Orthorhombic Mn2Fe2CoNi3 from first principles

Mn2Fe2CoNi3 was modelled from Mn2Fe2PdNi3 (C2/m; itself made from NiFe by substitution) by replacing Pd by Co.

PBEsol: plane-wave DFT, gave the structure
HSE06: hybrid DFT, at the PBEsol geometry
PET-OMat-S: machine-learned potential, relaxed for itself

Computing times, on virtual CPUs of a shared AMD EPYC server
Method | k-points | One run
PBEsol | 6×6×4 | 3.5 min on 6 CPUs
HSE06 | 6×6×4 | 5.6 min on 16 CPUs
HSEsol | 6×6×4 | 7.3 min on 16 CPUs
PET-OMat-S | n/a | under 1 s on 1 CPU
PBEsol+DMFT (w2dynamics) | 8×8×8 | not given
One run is the wall time to compute the 16-atom cell from scratch, at fixed geometry with those k-points, plus any analysis of its bands, orbitals and charges, which differs between methods. DMFT's k-points and times are for primitive cells, which can have fewer atoms, and one run covers its bands and all the iterations of its loop.

The cell's proportions changed by 102% as it relaxed. The formation energy's elemental references include antiferromagnetic fcc Mn. HSE06 tends to make a metal's bands too wide and its moments too large, so a GGA is often nearer to measurement. Bulk Mn2Fe2CoNi3 was computed with one antiparallel order, which can lower its symmetry. At its relaxed geometry under PBEsol, the parallel order ends about 80 meV per magnetic atom higher, and no other order was tried.

data_Mn2Fe2CoNi3
_symmetry_space_group_name_H-M 'Fmmm'
_symmetry_Int_Tables_number 69
_cell_length_a 6.984
_cell_length_b 6.988
_cell_length_c 7.005
_cell_angle_alpha 90
_cell_angle_beta 90
_cell_angle_gamma 90
loop_
_atom_site_label
_atom_site_fract_x
_atom_site_fract_y
_atom_site_fract_z
Mn1 0.25 0 0.25
Fe1 0 0.25 0.25
Ni1 0.25 0.25 0
Ni2 0 0 0
Co1 0 0 0.5

At 0 K, PET-OMat-S finds no imaginary vibration in a supercell of 64 atoms.

Formation energy (eV/atom): PBEsol gives −0.007, PET-OMat-S gives 0.005
Spin moment per atom (μB): PBEsol gives 0.00, HSE06 gives 0.25
Volume per atom (Å³): PBEsol gives 10.68, PET-OMat-S gives 10.95
Bulk modulus (GPa): PET-OMat-S gives 124

It has no band gap in PBEsol, and the states at the Fermi level are mainly Ni d, Fe d and Mn d. It has none in HSE06 or HSEsol either. r2SCAN in a DFT program has no result, as its electronic state failed the program's own checks. Dynamical mean-field theory (PBEsol+DMFT in w2dynamics; U = 7.3 eV and J = 0.88 eV on Co d; U = 6.6 eV and J = 0.82 eV on Fe d; U = 6 eV and J = 0.76 eV on Mn d; U = 8.5 eV and J = 0.93 eV on Ni d) describes the paramagnet at 600 K. Such results depend on U and J. The paramagnet is a bad metal, in which d electrons of Mn and Fe scatter too strongly to form quasiparticles, so it has no mass enhancement. It has unscreened d moments of up to 2.5 μB.